Relaxed structures: Hg2SiS4

In Hg2SiS4, a fraction x of the S atoms was replaced by Se. Every composition used one cell of 7 atoms with 4 of these sites, and the atoms and the lattice relaxed.

Hg2SiSeS3 (P1), relaxed in PBEsol:
7
Lattice="-2.7574 2.7072 5.4609 2.7004 -2.7962 5.4765 2.7329 2.7716 -5.5047" pbc="T T T"
S 1.682 1.371 -1.376
Si 2.676 2.745 -0.069
S 1.345 3.762 1.268
Hg 2.705 -0.065 2.718
S 0.983 1.274 4.085
Hg 2.66 2.681 5.426
Se 1.383 -1.028 6.93

Hg2SiSe2S2 (P1), relaxed in PBEsol:
7
Lattice="-2.8329 2.7263 5.5541 2.709 -2.7681 5.5136 2.8276 2.7628 -5.5748" pbc="T T T"
S 1.706 1.366 -1.351
Si 2.712 2.732 -0.047
Hg -0.01 5.476 -0.007
S 1.415 3.776 1.301
Hg 2.77 -0.048 2.74
Se 0.942 1.374 4.039
Se 1.369 -1.015 6.986

Hg2SiSe3S (P1), relaxed in PBEsol:
7
Lattice="-2.8375 2.8211 5.595 2.7584 -2.7889 5.5401 2.8163 2.7677 -5.5791" pbc="T T T"
S 1.715 1.412 -1.356
Si 2.752 2.75 -0.049
Se 1.348 3.805 1.439
Hg 2.805 -0.006 2.766
Se 0.979 1.434 4.082
Hg -2.834 2.818 5.591
Se 1.416 -1.01 6.986

Hg2SiSe4 (I-4), relaxed in PBEsol:
{"group": "I-4", "cell": {"a": 5.64, "c": 11.218}, "sites": [["Hg", "2a", 0, 0, 0], ["Hg", "2d", 0, 0.5, 0.75], ["Se", "8g", 0.184, 0.2569, 0.3706], ["Si", "2b", 0, 0, 0.5]]}
